Relaxed structures: ZrN

In ZrN, one N atom in 16 was replaced by C, O or F. All runs used one cell of 32 atoms, in which the atoms and the lattice relaxed.

C substituting for N in ZrN (Fm-3m), 1 in 16, relaxed in PBE (GPAW):
{"group": "Im-3m", "cell": {"a": 9.183}, "sites": [["C", "2a", 0, 0, 0], ["N", "6b", 0, 0, 0.5], ["N", "24h", 0, 0.2506, 0.2506], ["Zr", "8c", 0.25, 0.25, 0.25], ["Zr", "12d", 0, 0.25, 0.5], ["Zr", "12e", 0, 0, 0.2485]]}

O substituting for N in ZrN (Fm-3m), 1 in 16, relaxed in PBE (GPAW):
{"group": "Im-3m", "cell": {"a": 9.174}, "sites": [["N", "6b", 0, 0, 0.5], ["N", "24h", 0, 0.2485, 0.2485], ["O", "2a", 0, 0, 0], ["Zr", "8c", 0.25, 0.25, 0.25], ["Zr", "12d", 0, 0.25, 0.5], ["Zr", "12e", 0, 0, 0.26]]}

F substituting for N in ZrN (Fm-3m), 1 in 16, relaxed in PBE (GPAW):
{"group": "Im-3m", "cell": {"a": 9.207}, "sites": [["F", "2a", 0, 0, 0], ["N", "6b", 0, 0, 0.5], ["N", "24h", 0, 0.2468, 0.2468], ["Zr", "8c", 0.25, 0.25, 0.25], ["Zr", "12d", 0, 0.25, 0.5], ["Zr", "12e", 0, 0, 0.2703]]}
